Magnetic moments of EuZnSi2 (I41/amd)

The starting structure is that of MgNdSi2 (I41/amd), with Nd replaced by Eu, and Mg replaced by Zn.

VASP relaxed the atoms and the lattice in PBE+U, with PBE PAW potentials (Si, Zn, Eu), a 520 eV cutoff, Gaussian smearing of 0.1 eV, U = 6 eV on Eu f and 6×6×6 k-points along the computed cell's own vectors. The spins are collinear and spin–orbit coupling is left out, so no moment has an orbital part. An atom's moment is the part within a sphere round it, so the atoms' moments needn't add up to the cell's. In a test, a search of spin orders like the one below ended with antiparallel spins for three in four known antiferromagnets, and with parallel ones for seven in eight ferromagnets.

Computing times, on virtual CPUs of a shared Intel Xeon server
Method | k-points | Work | Runs | Total CPU time
PBE+U (VASP) | 6×6×6 | 1 cell of 16 atoms, relaxed | 6 | 11 h
A total includes any relaxation, mostly from another method's geometry, and further runs for band edges, spin states, other properties or references, whose cells and meshes can differ.

The PBE+U formation energy is against the pure elements, each relaxed by the same method, and has no fitted corrections. In a test on known compounds, such values lay typically 0.05 eV per atom from measured enthalpies, and over 0.18 in one case of ten. It doesn't show whether the crystal is stable against other compounds.

The crystal is tetragonal (I41/amd). Its 16-atom cell in JSON:
{"lattice_angstrom": [[0.0, -4.191, 0.0], [-4.191, 0.0, 0.0], [2.0955, -2.0955, -18.0362]], "species": ["Si", "Si", "Si", "Si", "Si", "Si", "Si", "Si", "Zn", "Zn", "Zn", "Zn", "Eu", "Eu", "Eu", "Eu"], "fractional": [[0.7063, 0.7937, 0.5873], [0.8912, 0.1088, 0.2176], [0.7937, 0.7063, 0.4127], [0.0437, 0.9563, 0.9127], [0.1088, 0.8912, 0.7824], [0.9563, 0.0437, 0.0873], [0.6412, 0.8588, 0.7176], [0.8588, 0.6412, 0.2824], [0.7501, 0.2499, 0.4997], [0.5001, 0.9999, 0.9997], [0.9999, 0.5001, 0.0003], [0.2499, 0.7501, 0.5003], [0.3235, 0.1765, 0.3529], [0.1765, 0.3235, 0.6471], [0.5735, 0.4265, 0.8529], [0.4265, 0.5735, 0.1471]]}

Spin moments in μB, in the same order of atoms:
PBE+U: 0.02 0.01 −0.02 −0.02 −0.01 0.02 0.01 −0.01 0.00 0.00 0.00 0.00 6.68 −6.68 6.68 −6.68

Property | Method and value
Net spin moment of the 16-atom cell | PBE+U gives 0.00 μB
Formation energy | PBE+U gives −0.314 eV/atom
Volume | PBE+U gives 19.80 Å³ per atom

In PBE+U the state given has antiparallel spins that cancel, and no gap or one of under 0.1 eV. Its spins started with sizes of 7 μB on Eu. The crystal was first relaxed from a start with parallel spins, and two other patterns of signs were then tried at that geometry. The lower lay 6 meV per atom of Eu below the first state, so it was relaxed in its turn and is the one given. The first had parallel spins, with a net moment of 28.11 μB for this cell. So small a difference leaves the true order open. The relaxation kept the symmetry of the atoms and their starting spins. Any distortions of under 0.02 Å were then averaged out.